Li2MgSnTe4 (P2/m)

This crystal was modelled from Li2MgZrSe4 (P2/m) by replacing Zr by Sn, then replacing Se by Te.

r2SCAN: meta-GGA DFT (our DFT code), gave the structure
HSE06: hybrid DFT (our DFT code), relaxed for itself
PBEsol: plane-wave DFT (our DFT code), relaxed for itself
PET-OMat-S: machine-learned potential, relaxed for itself

Computing times, on virtual CPUs of a shared Intel Xeon server
Method | k-points | One run
r2SCAN (our DFT code) | 6×10×6 | 10 min on 2 CPUs
PBEsol (our DFT code) | 6×10×6 | 3.2 min on 1 CPU
mBEEF (VASP) | 6×10×6 | not given
r2SCAN+SOC (our DFT code) | 6×10×6 | 7.3 min on 4 CPUs
HSE06 (our DFT code) | 6×10×6 | 1.8 min on 12 CPUs
HISS (our DFT code) | 6×10×6 | 2.8 min on 12 CPUs
PET-OMat-S | n/a | 1.5 s on 1 CPU
One run is the wall time to compute the 8-atom cell from scratch, at fixed geometry with those k-points, plus any analysis of its bands, orbitals and charges, which differs between methods.

HSE06 tends to make a metal's bands too wide and its moments too large, so a GGA is often nearer to measurement. The density of states is a broadened average over interpolated bands, and can be 20% or more from the value at the Fermi level itself.

The crystal is monoclinic (P2/m). Its primitive cell in fractional coordinates:
a, b, c = 7.294, 4.17, 7.446 Å; α, β, γ = 90°, 108.92°, 90°
Li 0 0 0
Li 0.5 0.5 0
Mg 0 0.5 0.5
Te 0.2525 0 0.7392
Te 0.7475 0 0.2608
Te 0.2445 0.5 0.251
Te 0.7555 0.5 0.749
Sn 0.5 0 0.5

At 0 K, r2SCAN finds no imaginary vibration at the zone centre.

Property | Method and value
Formation energy (eV/atom) | r2SCAN gives −0.710, HSE06 gives −0.686, PBEsol gives −0.606, PET-OMat-S gives −0.614
Volume per atom (Å³) | r2SCAN gives 26.78, HSE06 gives 26.38, PBEsol gives 25.56, PET-OMat-S gives 26.89
Bulk modulus (GPa) | PET-OMat-S gives 30
Density of states at E_F (states/eV per atom) | r2SCAN gives 0.38, HSE06 gives 0.25, PBEsol gives 0.48
Highest phonon at Γ (cm⁻¹) | r2SCAN gives 241, PBEsol gives 253, PET-OMat-S gives 231

It has no band gap in r2SCAN, and the states at the Fermi level are mainly Te p. It has none in HSE06 either. Local-orbital vdW-DF2 in the program SIESTA disagrees on the volume per atom, giving 29.96 Å³.